Monoclinic GaAlB2Sb4 from first principles

GaAlB2Sb4 was derived from GaAlB2P4 (Cm; itself made from BP by substitution) by replacing P by Sb.

How was it computed?
r2SCAN: meta-GGA DFT (our DFT code), gave the structure
HSE06: hybrid DFT (VASP), at the r2SCAN geometry
PBEsol: plane-wave DFT (our DFT code), relaxed for itself

Computing times, on virtual CPUs of a shared AMD EPYC server
Method | k-points | One run
r2SCAN (our DFT code) | 8×8×4 | 2.2 min on 1 CPU
r2SCAN (VASP) | 8×8×4 | not given
PBEsol (our DFT code) | 8×8×4 | 78 s on 1 CPU
SCAN (VASP) | 8×8×4 | not given
TASK (VASP) | 8×8×4 | not given
TPSSh (VASP) | 4×4×2 | not given
HSE06 (VASP) | 4×4×2 | not given
One run is the wall time to compute the 8-atom cell from scratch, at fixed geometry with those k-points, plus any analysis of its bands, orbitals and charges, which differs between methods.

Spin-orbit coupling is left out of the properties listed below, though the crystal holds Sb.

Where are the atoms?
The crystal is monoclinic (Cm). Its primitive cell in JSON:
{"lattice_angstrom": [[6.6341, -2.0003, 0.0244], [6.6341, 2.0003, 0.0244], [-1.1812, 0.0, 6.9917]], "species": ["B", "B", "Al", "Sb", "Sb", "Sb", "Sb", "Ga"], "fractional": [[0.0038, 0.0038, 0.0201], [0.7454, 0.7454, 0.2345], [0.2534, 0.2534, 0.7537], [0.6952, 0.6952, 0.5278], [0.4542, 0.4542, 0.8503], [0.1797, 0.1797, 0.0814], [0.9222, 0.9222, 0.2848], [0.496, 0.496, 0.4975]]}

What is known of its stability?
At 0 K, r2SCAN finds no imaginary vibration at the zone centre. In r2SCAN it is unstable against its elements.

What does the calculation predict?
Property | r2SCAN | HSE06 | PBEsol
Band gap (eV) | 0.33 | 0.72 | 0.03
Formation energy (eV/atom) | 0.160 | n/a | 0.239
Volume per atom (Å³) | 23.21 | n/a | 22.83
Bulk modulus (GPa) | n/a | n/a | 72

In r2SCAN the gap is nearly direct; the valence edge is mainly Sb p.